Relaxed structures: Ti4GaGeN2

In Ti4GaGeN2, one Ga atom in 4 was replaced by Zn, Sn or Pb. All runs used one cell of 32 atoms, in which the atoms and the lattice relaxed.

Ti4GaGeN2 (P-6m2), relaxed in r2SCAN+rVV10+SOC:
{"group": "P-6m2", "cell": {"a": 2.999, "c": 13.06}, "sites": [["Ga", "1a", 0, 0, 0], ["Ge", "1d", "1/3", "2/3", 0.5], ["N", "2i", "2/3", "1/3", 0.2519], ["Ti", "2g", 0, 0, 0.3415], ["Ti", "2h", "1/3", "2/3", 0.1648]]}

Ti4GaGeN2 (P-6m2), relaxed in HSE06:
{"group": "P-6m2", "cell": {"a": 2.988, "c": 13.086}, "sites": [["Ga", "1a", 0, 0, 0], ["Ge", "1f", "2/3", "1/3", 0.5], ["N", "2h", "1/3", "2/3", 0.252], ["Ti", "2g", 0, 0, 0.3412], ["Ti", "2i", "2/3", "1/3", 0.166]]}

Zn substituting for Ga in Ti4GaGeN2 (P-6m2), 1 in 4, relaxed in r2SCAN:
{"group": "P-6m2", "cell": {"a": 6.018, "c": 13.09}, "sites": [["Ga", "3j", 0.0004, 0.5002, 0], ["Ge", "1f", "2/3", "1/3", 0.5], ["Ge", "3k", 0.1661, 0.3323, 0.5], ["N", "2h", "1/3", "2/3", 0.2514], ["N", "6n", 0.3341, 0.1671, 0.2522], ["Ti", "2g", 0, 0, 0.3412], ["Ti", "2i", "2/3", "1/3", 0.1653], ["Ti", "6n", 0.1662, 0.3324, 0.1662], ["Ti", "6n", 0.5, 0, 0.3416], ["Zn", "1a", 0, 0, 0]]}

Zn substituting for Ga in Ti4GaGeN2 (P-6m2), 1 in 4, relaxed in PBEsol:
{"group": "P-6m2", "cell": {"a": 5.973, "c": 13.031}, "sites": [["Ga", "3j", 0.5002, 0.0004, 0], ["Ge", "1f", "2/3", "1/3", 0.5], ["Ge", "3k", 0.1662, 0.3324, 0.5], ["N", "2h", "1/3", "2/3", 0.2515], ["N", "6n", 0.334, 0.167, 0.2521], ["Ti", "2g", 0, 0, 0.3408], ["Ti", "2i", "2/3", "1/3", 0.1659], ["Ti", "6n", 0, 0.5, 0.3412], ["Ti", "6n", 0.1663, 0.3327, 0.1665], ["Zn", "1a", 0, 0, 0]]}

Zn substituting for Ga in Ti4GaGeN2 (P-6m2), 1 in 4, relaxed in r2SCAN+rVV10+SOC:
{"group": "P-6m2", "cell": {"a": 6.001, "c": 13.064}, "sites": [["Ga", "3j", 0.0005, 0.5002, 0], ["Ge", "1f", "2/3", "1/3", 0.5], ["Ge", "3k", 0.1662, 0.3323, 0.5], ["N", "2h", "1/3", "2/3", 0.2513], ["N", "6n", 0.3341, 0.1671, 0.2521], ["Ti", "2g", 0, 0, 0.3413], ["Ti", "2i", "2/3", "1/3", 0.165], ["Ti", "6n", 0, 0.5, 0.3417], ["Ti", "6n", 0.1662, 0.3324, 0.1658], ["Zn", "1a", 0, 0, 0]]}

Zn substituting for Ga in Ti4GaGeN2 (P-6m2), 1 in 4, relaxed in HSE06:
{"group": "P-6m2", "cell": {"a": 5.978, "c": 13.106}, "sites": [["Ga", "3j", 0.0007, 0.5003, 0], ["Ge", "1f", "2/3", "1/3", 0.5], ["Ge", "3k", 0.1659, 0.3317, 0.5], ["N", "2h", "1/3", "2/3", 0.2514], ["N", "6n", 0.3343, 0.1672, 0.2523], ["Ti", "2g", 0, 0, 0.341], ["Ti", "2i", "2/3", "1/3", 0.1662], ["Ti", "6n", 0.1662, 0.3324, 0.1673], ["Ti", "6n", 0.5, 0, 0.3415], ["Zn", "1a", 0, 0, 0]]}

Sn substituting for Ga in Ti4GaGeN2 (P-6m2), 1 in 4, relaxed in r2SCAN:
{"group": "P-6m2", "cell": {"a": 6.031, "c": 13.181}, "sites": [["Ga", "3j", 0.0015, 0.5008, 0], ["Ge", "1f", "2/3", "1/3", 0.5], ["Ge", "3k", 0.1665, 0.3329, 0.5], ["N", "2h", "1/3", "2/3", 0.2548], ["N", "6n", 0.3338, 0.1669, 0.2538], ["Sn", "1a", 0, 0, 0], ["Ti", "2g", 0, 0, 0.3423], ["Ti", "2i", "2/3", "1/3", 0.1657], ["Ti", "6n", 0.1682, 0.3364, 0.168], ["Ti", "6n", 0.5003, 0.0006, 0.3424]]}

Sn substituting for Ga in Ti4GaGeN2 (P-6m2), 1 in 4, relaxed in PBEsol:
{"group": "P-6m2", "cell": {"a": 5.986, "c": 13.122}, "sites": [["Ga", "3j", 0.0011, 0.5005, 0], ["Ge", "1f", "2/3", "1/3", 0.5], ["Ge", "3k", 0.1665, 0.333, 0.5], ["N", "2h", "1/3", "2/3", 0.2548], ["N", "6n", 0.3337, 0.1668, 0.2537], ["Sn", "1a", 0, 0, 0], ["Ti", "2g", 0, 0, 0.342], ["Ti", "2i", "2/3", "1/3", 0.1664], ["Ti", "6n", 0.1681, 0.3362, 0.1684], ["Ti", "6n", 0.5003, 0.0006, 0.3421]]}

Sn substituting for Ga in Ti4GaGeN2 (P-6m2), 1 in 4, relaxed in r2SCAN+rVV10+SOC:
{"group": "P-6m2", "cell": {"a": 6.015, "c": 13.15}, "sites": [["Ga", "3j", 0.0016, 0.5008, 0], ["Ge", "1f", "2/3", "1/3", 0.5], ["Ge", "3k", 0.1665, 0.3329, 0.5], ["N", "2h", "1/3", "2/3", 0.2548], ["N", "6n", 0.3338, 0.1669, 0.2537], ["Sn", "1a", 0, 0, 0], ["Ti", "2g", 0, 0, 0.3425], ["Ti", "2i", "2/3", "1/3", 0.1655], ["Ti", "6n", 0.1682, 0.3364, 0.1678], ["Ti", "6n", 0.5003, 0.0006, 0.3426]]}

Sn substituting for Ga in Ti4GaGeN2 (P-6m2), 1 in 4, relaxed in HSE06:
{"group": "P-6m2", "cell": {"a": 5.99, "c": 13.177}, "sites": [["Ga", "3j", 0.0006, 0.5003, 0], ["Ge", "1f", "2/3", "1/3", 0.5], ["Ge", "3k", 0.1665, 0.3331, 0.5], ["N", "2h", "1/3", "2/3", 0.2545], ["N", "6n", 0.3337, 0.1668, 0.2537], ["Sn", "1a", 0, 0, 0], ["Ti", "2g", 0, 0, 0.3419], ["Ti", "2i", "2/3", "1/3", 0.1665], ["Ti", "6n", 0.168, 0.3361, 0.1684], ["Ti", "6n", 0.5002, 0.0005, 0.342]]}

Pb substituting for Ga in Ti4GaGeN2 (P-6m2), 1 in 4, relaxed in r2SCAN:
{"group": "P-6m2", "cell": {"a": 6.048, "c": 13.192}, "sites": [["Ga", "3j", 0.0035, 0.5018, 0], ["Ge", "1f", "2/3", "1/3", 0.5], ["Ge", "3k", 0.1662, 0.3325, 0.5], ["N", "2h", "1/3", "2/3", 0.2559], ["N", "6n", 0.3339, 0.167, 0.2543], ["Pb", "1a", 0, 0, 0], ["Ti", "2g", 0, 0, 0.3425], ["Ti", "2i", "2/3", "1/3", 0.1661], ["Ti", "6n", 0.169, 0.3379, 0.1697], ["Ti", "6n", 0.5005, 0.001, 0.3429]]}

Pb substituting for Ga in Ti4GaGeN2 (P-6m2), 1 in 4, relaxed in PBEsol:
{"group": "P-6m2", "cell": {"a": 6.0, "c": 13.138}, "sites": [["Ga", "3j", 0.0027, 0.5013, 0], ["Ge", "1f", "2/3", "1/3", 0.5], ["Ge", "3k", 0.1663, 0.3326, 0.5], ["N", "2h", "1/3", "2/3", 0.256], ["N", "6n", 0.3339, 0.167, 0.2544], ["Pb", "1a", 0, 0, 0], ["Ti", "2g", 0, 0, 0.3423], ["Ti", "2i", "2/3", "1/3", 0.1669], ["Ti", "6n", 0.1688, 0.3375, 0.17], ["Ti", "6n", 0.5005, 0.0009, 0.3426]]}

Pb substituting for Ga in Ti4GaGeN2 (P-6m2), 1 in 4, relaxed in r2SCAN+rVV10+SOC:
{"group": "P-6m2", "cell": {"a": 6.032, "c": 13.153}, "sites": [["Ga", "3j", 0.0033, 0.5016, 0], ["Ge", "1f", "2/3", "1/3", 0.5], ["Ge", "3k", 0.1662, 0.3325, 0.5], ["N", "2h", "1/3", "2/3", 0.2557], ["N", "6n", 0.3339, 0.167, 0.2542], ["Pb", "1a", 0, 0, 0], ["Ti", "2g", 0, 0, 0.3426], ["Ti", "2i", "2/3", "1/3", 0.1658], ["Ti", "6n", 0.1689, 0.3378, 0.1692], ["Ti", "6n", 0.5005, 0.001, 0.343]]}

Pb substituting for Ga in Ti4GaGeN2 (P-6m2), 1 in 4, relaxed in HSE06:
{"group": "P-6m2", "cell": {"a": 6.004, "c": 13.197}, "sites": [["Ga", "3j", 0.0023, 0.5012, 0], ["Ge", "1f", "2/3", "1/3", 0.5], ["Ge", "3k", 0.1663, 0.3327, 0.5], ["N", "2h", "1/3", "2/3", 0.2556], ["N", "6n", 0.3339, 0.167, 0.2543], ["Pb", "1a", 0, 0, 0], ["Ti", "2g", 0, 0, 0.3421], ["Ti", "2i", "2/3", "1/3", 0.1669], ["Ti", "6n", 0.1687, 0.3374, 0.17], ["Ti", "6n", 0.5004, 0.0009, 0.3424]]}
